Pt2Pd8Bi (C2/m)

The starting structure is a calculated one from the Alexandria database (agm005857703).

Method
Our DFT code relaxed the cell in r2SCAN, with our DFT code's soft PAW datasets, plane waves to 500 eV, Gaussian smearing of 0.1 eV. That geometry also served for the hybrid HSE06 (our DFT code). A copy was also relaxed with PBEsol (our DFT code).

Computing times, on virtual CPUs of a shared AMD EPYC server
Method | k-points | One run
r2SCAN (our DFT code) | 9×9×6 | 2.9 min on 4 CPUs
r2SCAN (VASP) | 9×9×6 | not given
PBEsol (our DFT code) | 9×9×6 | 94 s on 2 CPUs
HSE06 (our DFT code) | 9×9×6 | 74 s on 16 CPUs
HSEsol (our DFT code) | 9×9×6 | 82 s on 16 CPUs
One run is the wall time to compute the 11-atom cell from scratch, at fixed geometry with those k-points, plus any analysis of its bands, orbitals and charges, which differs between methods.

HSE06 tends to make a metal's bands too wide and its moments too large, so a GGA is often nearer to measurement. The density of states is a broadened average over interpolated bands, and can be 20% or more from the value at the Fermi level itself.

Structure
The crystal is monoclinic (C2/m). Its primitive cell in POSCAR format:
Pt2Pd8Bi
1.0
7.1863 -1.9988 0.0056
7.1863 1.9988 0.0056
-1.5304 0 6.0127
Pd Pt Bi
8 2 1
Direct
0.0926 0.0926 0.4591
0.9074 0.9074 0.5409
0.1849 0.1849 0.9088
0.8151 0.8151 0.0912
0.3615 0.3615 0.8136
0.6385 0.6385 0.1864
0.4522 0.4522 0.2769
0.5478 0.5478 0.7231
0.2728 0.2728 0.3666
0.7272 0.7272 0.6334
0 0 0

Properties
Property | Method and value
Formation energy (eV/atom) | r2SCAN gives −0.115, PBEsol gives −0.113
Volume per atom (Å³) | r2SCAN gives 15.71, PBEsol gives 15.35
Bulk modulus (GPa) | PBEsol gives 198
Density of states within 0.4 eV of E_F (states/eV per atom) | r2SCAN gives 1.16, HSE06 gives 0.81, PBEsol gives 1.22
Shear modulus (GPa) | PBEsol gives 48
Debye temperature from elasticity (K) | PBEsol gives 249

It has no band gap in r2SCAN, and the states at the Fermi level are mainly Pd d and Pt d. It has none in HSE06 or HSEsol either.

Stability
At 0 K, PBEsol finds no imaginary vibration at the zone centre.